Relaxed structures: Cs2SnGeI6

In Cs2SnGeI6, every I atom was replaced by Cl or Br. Each began in the structure of Cs2SnGeI6, and the atoms and the lattice relaxed within its symmetry.

Cs2SnGeI6 (P4/m), unstable to distortion according to a learned potential, relaxed in WC (SIESTA):
{"group": "P4/m", "cell": {"a": 8.368, "c": 6.154}, "sites": [["Cs", "2e", 0, 0.5, 0], ["Ge", "1b", 0, 0, 0.5], ["I", "1a", 0, 0, 0], ["I", "1c", 0.5, 0.5, 0], ["I", "4k", 0.1908, 0.2961, 0.5], ["Sn", "1d", 0.5, 0.5, 0.5]]}

Cs2SnGeBr6 (P4/m), unstable to distortion according to a learned potential, relaxed in WC (SIESTA):
{"group": "P4/m", "cell": {"a": 7.897, "c": 5.735}, "sites": [["Br", "1a", 0, 0, 0], ["Br", "1c", 0.5, 0.5, 0], ["Br", "4k", 0.2018, 0.2846, 0.5], ["Cs", "2e", 0, 0.5, 0], ["Ge", "1b", 0, 0, 0.5], ["Sn", "1d", 0.5, 0.5, 0.5]]}

Cs2SnGeBr6 (P4/m), held on the lattice of Cs2SnGeI6, relaxed in PBEsol (VASP):
{"group": "P4/m", "cell": {"a": 8.381, "c": 6.102}, "sites": [["Br", "1a", 0, 0, 0], ["Br", "1c", 0.5, 0.5, 0], ["Br", "4k", 0.2424, 0.2427, 0.5], ["Cs", "2e", 0, 0.5, 0], ["Ge", "1b", 0, 0, 0.5], ["Sn", "1d", 0.5, 0.5, 0.5]]}
